Tetragonal CaAu4Hg2 from first principles

This crystal was derived from CaAu4Ag2 (I4/mmm) by replacing Ag by Hg.

The geometry is from r2SCAN (VASP, 450 eV cutoff) under symmetry constraints. Values from PBEsol (VASP) and the machine-learned potential PET-OMAD-S follow a separate relaxation.

Computing times, on virtual CPUs of a shared Intel Xeon server
Method | k-points | One run
r2SCAN (VASP) | 9×9×9 | not given
r2SCAN (GPAW) | 9×9×9 | 2.2 min on 8 CPUs
PBEsol (VASP) | 9×9×9 | not given
HLE17 (VASP) | 9×9×9 | not given
PET-OMAD-S | n/a | under 1 s on 1 CPU
One run is the wall time to compute the 7-atom cell from scratch, at fixed geometry with those k-points, plus any analysis of its bands, orbitals and charges, which differs between methods.

A machine-learned potential finds that this structure, once disturbed, distorts and gains at least 19 meV per atom. The density of states is a broadened average over interpolated bands, and can be 20% or more from the value at the Fermi level itself.

Property | r2SCAN | PBEsol | PET-OMAD-S
Formation energy (eV/atom) | −0.311 | −0.303 | −0.304
Volume per atom (Å³) | 20.97 | 20.26 | 20.06
Bulk modulus (GPa) | n/a | n/a | 96
Density of states at E_F (states/eV per atom) | 0.25 | 0.27 | n/a

It has no band gap in r2SCAN.

At 0 K, PET-OMAD-S finds no imaginary vibration in a supercell of 56 atoms.

The crystal is tetragonal (I4/mmm). Its primitive cell in JSON:
{"lattice_angstrom": [[-3.6296, 3.6296, 2.7862], [3.6296, -3.6296, 2.7862], [3.6296, 3.6296, -2.7862]], "species": ["Ca", "Hg", "Hg", "Au", "Au", "Au", "Au"], "fractional": [[0.0, 0.0, 0.0], [0.75, 0.25, 0.5], [0.25, 0.75, 0.5], [0.3069, 0.3069, 0.6138], [0.6931, 0.6931, 0.3862], [0.3069, 0.6931, 0.0], [0.6931, 0.3069, 0.0]]}